Relaxed structures: PbSnF2I2

Superlattices of PbSnF2I2 and CaSnF2I2 were built with (001) interfaces. Each has n planes of Pb and then n of Ca, and n was varied. Each stands free: its atoms and lattice relaxed, so the two kinds of layer share one in-plane lattice. The two pure crystals are given unstrained, in the same structure.

PbSnF2I2 (P4mm), unstable to distortion according to a learned potential, relaxed in rev-vdW-DF2 (VASP):
{"group": "P4mm", "cell": {"a": 4.179, "c": 8.962}, "sites": [["F", "2c", 0, 0.5, 0.0036], ["I", "1a", 0, 0, 0.3346], ["I", "1b", 0.5, 0.5, 0.6609], ["Pb", "1a", 0, 0, 0.837], ["Sn", "1b", 0.5, 0.5, 0.1604]]}

PbSnF2I2 (P4mm), unstable to distortion according to a learned potential, relaxed in LDA (SIESTA):
{"group": "P4mm", "cell": {"a": 4.137, "c": 8.519}, "sites": [["F", "2c", 0, 0.5, 0.004], ["I", "1a", 0, 0, 0.3407], ["I", "1b", 0.5, 0.5, 0.6541], ["Pb", "1a", 0, 0, 0.8327], ["Sn", "1b", 0.5, 0.5, 0.1644]]}

CaPbSn2F4I4 (P4mm), 1 + 1 superlattice, relaxed in LDA (SIESTA):
{"group": "P4mm", "cell": {"a": 4.065, "c": 17.304}, "sites": [["Ca", "1a", 0, 0, 0.4265], ["F", "2c", 0, 0.5, 0.0034], ["F", "2c", 0, 0.5, 0.4934], ["I", "1a", 0, 0, 0.1744], ["I", "1a", 0, 0, 0.6638], ["I", "1b", 0.5, 0.5, 0.3361], ["I", "1b", 0.5, 0.5, 0.8247], ["Pb", "1a", 0, 0, 0.9191], ["Sn", "1b", 0.5, 0.5, 0.0863], ["Sn", "1b", 0.5, 0.5, 0.5755]]}

CaPbSn2F4I4 (P4mm), 2 + 2 superlattice, relaxed in rev-vdW-DF2 (VASP):
{"group": "P4mm", "cell": {"a": 4.121, "c": 36.028}, "sites": [["Ca", "1a", 0, 0, 0.2159], ["Ca", "1a", 0, 0, 0.4616], ["F", "2c", 0, 0.5, 0.0035], ["F", "2c", 0, 0.5, 0.2494], ["F", "2c", 0, 0.5, 0.4951], ["F", "2c", 0, 0.5, 0.7492], ["I", "1a", 0, 0, 0.0875], ["I", "1a", 0, 0, 0.3332], ["I", "1a", 0, 0, 0.579], ["I", "1a", 0, 0, 0.8332], ["I", "1b", 0.5, 0.5, 0.1711], ["I", "1b", 0.5, 0.5, 0.4169], ["I", "1b", 0.5, 0.5, 0.6618], ["I", "1b", 0.5, 0.5, 0.9161], ["Pb", "1a", 0, 0, 0.7079], ["Pb", "1a", 0, 0, 0.9622], ["Sn", "1b", 0.5, 0.5, 0.0441], ["Sn", "1b", 0.5, 0.5, 0.2899], ["Sn", "1b", 0.5, 0.5, 0.5355], ["Sn", "1b", 0.5, 0.5, 0.7898]]}

CaPbSn2F4I4 (P4mm), 2 + 2 superlattice, relaxed in LDA (SIESTA):
{"group": "P4mm", "cell": {"a": 4.068, "c": 34.516}, "sites": [["Ca", "1a", 0, 0, 0.2158], ["Ca", "1a", 0, 0, 0.4611], ["F", "2c", 0, 0.5, 0.0038], ["F", "2c", 0, 0.5, 0.2492], ["F", "2c", 0, 0.5, 0.4945], ["F", "2c", 0, 0.5, 0.7492], ["I", "1a", 0, 0, 0.0894], ["I", "1a", 0, 0, 0.3345], ["I", "1a", 0, 0, 0.5797], ["I", "1a", 0, 0, 0.8347], ["I", "1b", 0.5, 0.5, 0.1704], ["I", "1b", 0.5, 0.5, 0.4158], ["I", "1b", 0.5, 0.5, 0.6599], ["I", "1b", 0.5, 0.5, 0.9145], ["Pb", "1a", 0, 0, 0.707], ["Pb", "1a", 0, 0, 0.9616], ["Sn", "1b", 0.5, 0.5, 0.0453], ["Sn", "1b", 0.5, 0.5, 0.2905], ["Sn", "1b", 0.5, 0.5, 0.5357], ["Sn", "1b", 0.5, 0.5, 0.7906]]}

CaSnF2I2 (P4mm), relaxed in LDA (SIESTA):
{"group": "P4mm", "cell": {"a": 4.003, "c": 8.675}, "sites": [["Ca", "1a", 0, 0, 0.8556], ["F", "2c", 0, 0.5, 0.9892], ["I", "1a", 0, 0, 0.3386], ["I", "1b", 0.5, 0.5, 0.668], ["Sn", "1b", 0.5, 0.5, 0.1593]]}
